Relaxed structures: CrIr2Zn

In CrIr2Zn, every Cr atom was replaced by V, Mn or Fe. Each began in the structure of CrIr2Zn, and the atoms and the lattice relaxed within its symmetry.

CrIr2Zn (P4/mmm), relaxed in SOGGA (VASP):
{"group": "P4/mmm", "cell": {"a": 2.711, "c": 7.097}, "sites": [["Cr", "1a", 0, 0, 0], ["Ir", "2h", 0.5, 0.5, 0.2369], ["Zn", "1b", 0, 0, 0.5]]}

CrIr2Zn (P4/mmm), relaxed in r2SCAN (GPAW):
{"group": "P4/mmm", "cell": {"a": 2.734, "c": 7.124}, "sites": [["Cr", "1a", 0, 0, 0], ["Ir", "2h", 0.5, 0.5, 0.2372], ["Zn", "1b", 0, 0, 0.5]]}

CrIr2Zn (P4/mmm), relaxed in vdW-DF-cx (SIESTA):
{"group": "P4/mmm", "cell": {"a": 2.732, "c": 7.106}, "sites": [["Cr", "1a", 0, 0, 0], ["Ir", "2h", 0.5, 0.5, 0.2358], ["Zn", "1b", 0, 0, 0.5]]}

VIr2Zn (P4/mmm), relaxed in vdW-DF-cx (SIESTA):
{"group": "P4/mmm", "cell": {"a": 2.823, "c": 6.849}, "sites": [["Ir", "2h", 0.5, 0.5, 0.2414], ["V", "1a", 0, 0, 0], ["Zn", "1b", 0, 0, 0.5]]}

MnIr2Zn (P4/mmm), spin-polarized, not the ground state, relaxed in vdW-DF-cx (SIESTA):
{"group": "P4/mmm", "cell": {"a": 2.701, "c": 7.184}, "sites": [["Ir", "2h", 0.5, 0.5, 0.2342], ["Mn", "1a", 0, 0, 0], ["Zn", "1b", 0, 0, 0.5]]}

FeIr2Zn (P4/mmm), spin-polarized, not the ground state, relaxed in SOGGA (VASP):
{"group": "P4/mmm", "cell": {"a": 2.69, "c": 7.134}, "sites": [["Fe", "1a", 0, 0, 0], ["Ir", "2h", 0.5, 0.5, 0.2337], ["Zn", "1b", 0, 0, 0.5]]}

FeIr2Zn (P4/mmm), spin-polarized, not the ground state, relaxed in vdW-DF-cx (SIESTA):
{"group": "P4/mmm", "cell": {"a": 2.714, "c": 7.149}, "sites": [["Fe", "1a", 0, 0, 0], ["Ir", "2h", 0.5, 0.5, 0.2342], ["Zn", "1b", 0, 0, 0.5]]}
